ScZr5 (P-62m)

The starting structure is a calculated one from the Open Quantum Materials Database.

Structure relaxed by r2SCAN in our DFT code. Also run on that structure: RPA@r2SCAN (VASP). Relaxed separately: the hybrid HSE06 (our DFT code) and PBEsol (our DFT code).

Computing times, on virtual CPUs of a shared AMD EPYC server
Method | k-points | One run
r2SCAN (our DFT code) | 8×8×8 | 70 s on 1 CPU
r2SCAN (VASP) | 8×8×8 | not given
PBEsol (our DFT code) | 8×8×8 | 42 s on 1 CPU
TM (VASP) | 8×8×8 | not given
LAK (VASP) | 8×8×8 | not given
HSE06 (our DFT code) | 7×7×7 | 56 s on 6 CPUs
RPA@r2SCAN (VASP) | n/a | not given
One run is the wall time to compute the 6-atom cell from scratch, at fixed geometry with those k-points, plus any analysis of its bands, orbitals and charges, which differs between methods. The RPA's time for a cell covers about twenty starts of its program, on the primitive cell and several k-meshes, which count as one run.

The RPA's numerical error is about 5 meV per atom in a crystal with a clear gap and 15 in one without, or at times three times that, so it doesn't resolve smaller differences. HSE06 tends to make a metal's bands too wide and its moments too large, so a GGA is often nearer to measurement. The density of states is a broadened average over interpolated bands, and can be 20% or more from the value at the Fermi level itself.

data_ScZr5
_symmetry_space_group_name_H-M 'P-62m'
_symmetry_Int_Tables_number 189
_cell_length_a 5.641
_cell_length_b 5.641
_cell_length_c 5.129
_cell_angle_alpha 90
_cell_angle_beta 90
_cell_angle_gamma 120
loop_
_atom_site_label
_atom_site_fract_x
_atom_site_fract_y
_atom_site_fract_z
Sc1 0 0 0
Zr1 0.3333 0.6667 0
Zr2 0 0.6622 0.5

Property | r2SCAN | HSE06 | PBEsol | RPA@r2SCAN
Formation energy (eV/atom) | −0.024 | −0.027 | −0.023 | −0.011
Volume per atom (Å³) | 23.56 | 23.59 | 22.51 | n/a
Bulk modulus (GPa) | n/a | 92 | 92 | n/a
Density of states at E_F (states/eV per atom) | 0.68 | 0.49 | 0.74 | n/a
Shear modulus (GPa) | n/a | 56 | 44 | n/a
Debye temperature from elasticity (K) | n/a | 354 | 315 | n/a
Highest phonon at Γ (cm⁻¹) | 218 | 225 | 219 | n/a

It has no band gap in r2SCAN, and the states at the Fermi level are mainly Zr d. It has none in HSE06 either.

At 0 K, r2SCAN finds no imaginary vibration at the zone centre.